Relaxed structures: Ti4AlC2As

In Ti4AlC2As, one Al atom in 4 was replaced by Si or Ga. All runs used one cell of 32 atoms, in which the atoms and the lattice relaxed.

Si substituting for Al in Ti4AlC2As (P-6m2), 1 in 4, relaxed in r2SCAN (VASP):
{"group": "P-6m2", "cell": {"a": 6.248, "c": 12.764}, "sites": [["Al", "3k", 0.5037, 0.0074, 0.5], ["As", "1e", "2/3", "1/3", 0], ["As", "3j", 0.167, 0.3339, 0], ["C", "2h", "1/3", "2/3", 0.2403], ["C", "6n", 0.3324, 0.1662, 0.2391], ["Si", "1b", 0, 0, 0.5], ["Ti", "2g", 0, 0, 0.149], ["Ti", "2i", "2/3", "1/3", 0.3261], ["Ti", "6n", 0.0013, 0.5006, 0.1494], ["Ti", "6n", 0.1657, 0.3313, 0.3294]]}

Si substituting for Al in Ti4AlC2As (P-6m2), 1 in 4, relaxed in PBEsol (VASP):
{"group": "P-6m2", "cell": {"a": 6.163, "c": 12.797}, "sites": [["Al", "3k", 0.503, 0.0061, 0.5], ["As", "1e", "2/3", "1/3", 0], ["As", "3j", 0.167, 0.334, 0], ["C", "2h", "1/3", "2/3", 0.2418], ["C", "6n", 0.3324, 0.1662, 0.2405], ["Si", "1b", 0, 0, 0.5], ["Ti", "2g", 0, 0, 0.1511], ["Ti", "2i", "2/3", "1/3", 0.3268], ["Ti", "6n", 0.0012, 0.5006, 0.1515], ["Ti", "6n", 0.1655, 0.3311, 0.3299]]}

Ga substituting for Al in Ti4AlC2As (P-6m2), 1 in 4, relaxed in r2SCAN (VASP):
{"group": "P-6m2", "cell": {"a": 6.253, "c": 12.85}, "sites": [["Al", "3k", 0.5011, 0.0022, 0.5], ["As", "1e", "2/3", "1/3", 0], ["As", "3j", 0.1666, 0.3333, 0], ["C", "2h", "1/3", "2/3", 0.2382], ["C", "6n", 0.3331, 0.1665, 0.238], ["Ga", "1b", 0, 0, 0.5], ["Ti", "2g", 0, 0, 0.1485], ["Ti", "2i", "2/3", "1/3", 0.3253], ["Ti", "6n", 0.0004, 0.5002, 0.1485], ["Ti", "6n", 0.1665, 0.3329, 0.3262]]}

Ga substituting for Al in Ti4AlC2As (P-6m2), 1 in 4, relaxed in PBEsol (VASP):
{"group": "P-6m2", "cell": {"a": 6.167, "c": 12.886}, "sites": [["Al", "3k", 0.5012, 0.0024, 0.5], ["As", "1e", "2/3", "1/3", 0], ["As", "3j", 0.1667, 0.3333, 0], ["C", "2h", "1/3", "2/3", 0.2397], ["C", "6n", 0.333, 0.1665, 0.2395], ["Ga", "1b", 0, 0, 0.5], ["Ti", "2g", 0, 0, 0.1507], ["Ti", "2i", "2/3", "1/3", 0.3259], ["Ti", "6n", 0.0004, 0.5002, 0.1508], ["Ti", "6n", 0.1664, 0.3328, 0.3269]]}
